Relaxed structures: GeSi3O8

The Si and Ge atoms of GeSi3O8 were arranged in different patterns on the sites that they share. All patterns used one cell of 24 atoms with 8 of these sites, and the atoms and the lattice relaxed.

GeSi3O8 (P321), P321 order with 50% unlike pairs, unstable to distortion according to a learned potential, relaxed in r2SCAN (VASP):
{"group": "P321", "cell": {"a": 5.064, "c": 17.453}, "sites": [["Ge", "2d", "1/3", "2/3", 0.279], ["O", "2d", "1/3", "2/3", 0.3773], ["O", "2d", "1/3", "2/3", 0.8773], ["O", "3e", 0, 0.5809, 0], ["O", "3f", 0, 0.5813, 0.5], ["O", "6g", 0.0135, 0.3888, 0.7542], ["Si", "2d", "1/3", "2/3", 0.4691], ["Si", "2d", "1/3", "2/3", 0.7855], ["Si", "2d", "1/3", "2/3", 0.9692]]}

GeSi3O8 (P321), P321 order with 50% unlike pairs, unstable to distortion according to a learned potential, relaxed in PBE (VASP):
{"group": "P321", "cell": {"a": 5.124, "c": 17.578}, "sites": [["Ge", "2d", "1/3", "2/3", 0.2789], ["O", "2d", "1/3", "2/3", 0.3773], ["O", "2d", "1/3", "2/3", 0.8773], ["O", "3e", 0, 0.5771, 0], ["O", "3f", 0, 0.5776, 0.5], ["O", "6g", 0.0136, 0.3902, 0.7542], ["Si", "2d", "1/3", "2/3", 0.4692], ["Si", "2d", "1/3", "2/3", 0.7853], ["Si", "2d", "1/3", "2/3", 0.9692]]}

GeSi3O8 (P312), unstable to distortion according to a learned potential, relaxed in r2SCAN (VASP):
{"group": "P312", "cell": {"a": 5.064, "c": 17.455}, "sites": [["Ge", "2i", "2/3", "1/3", 0.4016], ["O", "1e", "2/3", "1/3", 0], ["O", "1f", "2/3", "1/3", 0.5], ["O", "2g", 0, 0, 0.2453], ["O", "6l", 0.3199, 0.042, 0.3683], ["O", "6l", 0.3333, 0.0857, 0.8774], ["Si", "2g", 0, 0, 0.1535], ["Si", "2g", 0, 0, 0.3371], ["Si", "2i", "2/3", "1/3", 0.0918]]}

GeSi3O8 (P312), unstable to distortion according to a learned potential, relaxed in PBE (VASP):
{"group": "P312", "cell": {"a": 5.125, "c": 17.58}, "sites": [["Ge", "2i", "2/3", "1/3", 0.4015], ["O", "1e", "2/3", "1/3", 0], ["O", "1f", "2/3", "1/3", 0.5], ["O", "2g", 0, 0, 0.2453], ["O", "6l", 0.3198, 0.0432, 0.3684], ["O", "6l", "1/3", 0.0895, 0.8774], ["Si", "2g", 0, 0, 0.1534], ["Si", "2g", 0, 0, 0.3373], ["Si", "2i", "2/3", "1/3", 0.0919]]}

GeSi3O8 (P321), P321 order with 12% unlike pairs, unstable to distortion according to a learned potential, relaxed in r2SCAN (VASP):
{"group": "P321", "cell": {"a": 5.079, "c": 17.46}, "sites": [["Ge", "2d", "1/3", "2/3", 0.534], ["O", "2d", "1/3", "2/3", 0.1225], ["O", "2d", "1/3", "2/3", 0.6323], ["O", "3e", 0, 0.4218, 0], ["O", "3f", 0, 0.3559, 0.5], ["O", "6g", 0, 0.5782, 0.755], ["Si", "2d", "1/3", "2/3", 0.0307], ["Si", "2d", "1/3", "2/3", 0.2143], ["Si", "2d", "1/3", "2/3", 0.7242]]}

GeSi3O8 (P321), P321 order with 12% unlike pairs, unstable to distortion according to a learned potential, relaxed in PBE (VASP):
{"group": "P321", "cell": {"a": 5.138, "c": 17.587}, "sites": [["Ge", "2d", "1/3", "2/3", 0.5338], ["O", "2d", "1/3", "2/3", 0.1225], ["O", "2d", "1/3", "2/3", 0.6323], ["O", "3e", 0, 0.4256, 0], ["O", "3f", 0, 0.3558, 0.5], ["O", "6g", 0, 0.5744, 0.755], ["Si", "2d", "1/3", "2/3", 0.0307], ["Si", "2d", "1/3", "2/3", 0.2144], ["Si", "2d", "1/3", "2/3", 0.7242]]}
